Relaxed structures: ScCo

In ScCo, one Co atom in 16 was replaced by Al or Ir. All runs used one cell of 32 atoms, in which the atoms and the lattice relaxed.

Al substituting for Co in ScCo (Pm-3m), 1 in 16, spin-polarized, relaxed in r2SCAN:
{"group": "Fm-3m", "cell": {"a": 12.668}, "sites": [["Al", "4a", 0, 0, 0], ["Co", "4b", 0, 0, 0.5], ["Co", "8c", 0.25, 0.25, 0.25], ["Co", "24d", 0, 0.25, 0.25], ["Co", "24e", 0, 0, 0.2466], ["Sc", "32f", 0.1233, 0.1233, 0.3767], ["Sc", "32f", 0.1304, 0.1304, 0.1304]]}

Al substituting for Co in ScCo (Pm-3m), 1 in 16, spin-polarized, relaxed in PBEsol (doubtful):
{"group": "Fm-3m", "cell": {"a": 12.376}, "sites": [["Al", "4a", 0, 0, 0], ["Co", "4b", 0, 0, 0.5], ["Co", "8c", 0.25, 0.25, 0.25], ["Co", "24d", 0, 0.25, 0.25], ["Co", "24e", 0, 0, 0.2471], ["Sc", "32f", 0.124, 0.124, 0.376], ["Sc", "32f", 0.129, 0.129, 0.129]]}

Al substituting for Co in ScCo (Pm-3m), 1 in 16, spin-polarized, relaxed in r2SCAN+rVV10:
{"group": "Fm-3m", "cell": {"a": 12.618}, "sites": [["Al", "4a", 0, 0, 0], ["Co", "4b", 0, 0, 0.5], ["Co", "8c", 0.25, 0.25, 0.25], ["Co", "24d", 0, 0.25, 0.25], ["Co", "24e", 0, 0, 0.2466], ["Sc", "32f", 0.1234, 0.1234, 0.3766], ["Sc", "32f", 0.1304, 0.1304, 0.1304]]}

Ir substituting for Co in ScCo (Pm-3m), 1 in 16, spin-polarized, relaxed in r2SCAN:
{"group": "Fm-3m", "cell": {"a": 12.568}, "sites": [["Co", "4b", 0, 0, 0.5], ["Co", "8c", 0.25, 0.25, 0.25], ["Co", "24d", 0, 0.25, 0.25], ["Co", "24e", 0, 0, 0.25], ["Ir", "4a", 0, 0, 0], ["Sc", "32f", 0.1246, 0.1246, 0.3754], ["Sc", "32f", 0.1262, 0.1262, 0.1262]]}

Ir substituting for Co in ScCo (Pm-3m), 1 in 16, spin-polarized, relaxed in PBEsol (doubtful):
{"group": "Fm-3m", "cell": {"a": 12.327}, "sites": [["Co", "4b", 0, 0, 0.5], ["Co", "8c", 0.25, 0.25, 0.25], ["Co", "24d", 0, 0.25, 0.25], ["Co", "24e", 0, 0, 0.25], ["Ir", "4a", 0, 0, 0], ["Sc", "32f", 0.1246, 0.1246, 0.3754], ["Sc", "32f", 0.1266, 0.1266, 0.1266]]}

Ir substituting for Co in ScCo (Pm-3m), 1 in 16, spin-polarized, relaxed in r2SCAN+rVV10:
{"group": "Fm-3m", "cell": {"a": 12.519}, "sites": [["Co", "4b", 0, 0, 0.5], ["Co", "8c", 0.25, 0.25, 0.25], ["Co", "24d", 0, 0.25, 0.25], ["Co", "24e", 0, 0, 0.2499], ["Ir", "4a", 0, 0, 0], ["Sc", "32f", 0.1246, 0.1246, 0.3754], ["Sc", "32f", 0.1263, 0.1263, 0.1263]]}
